Relaxed structures: HfVS2Se2

Sheets with different numbers of (100) layers were taken from layered HfVS2Se2, stacked as in the bulk. Indices refer to the conventional cell of the ordered crystal (C2/m). Each sheet stands free in vacuum, and its atoms and in-plane lattice relaxed.

A sheet of HfVS2Se2 (C2/m), 1 layer, spin-polarized, relaxed in rVV10:
6
Lattice="6.1742 0 0 0 3.5465 0 0 0 16.1726" pbc="T T F"
Se 5.247 1.773 6.491
S 1.978 0 6.648
V 0 0 8.086
Hf 3.087 1.773 8.086
S 4.196 0 9.525
Se 0.928 1.773 9.681

A sheet of HfVS2Se2 (C2/m), 2 layers, spin-polarized, relaxed in rVV10:
12
Lattice="6.182 0 0 0 3.5507 0 0 0 22.1201" pbc="T T F"
Se 5.257 1.775 6.485
S 1.963 0 6.64
Hf 3.086 1.775 8.047
V 6.153 0 8.112
S 4.185 0 9.514
Se 0.929 1.775 9.665
Se 2.118 0 12.455
S 5.044 1.775 12.606
V 3.076 1.775 14.008
Hf 6.143 0 14.074
S 1.084 1.775 15.48
Se 3.972 0 15.635
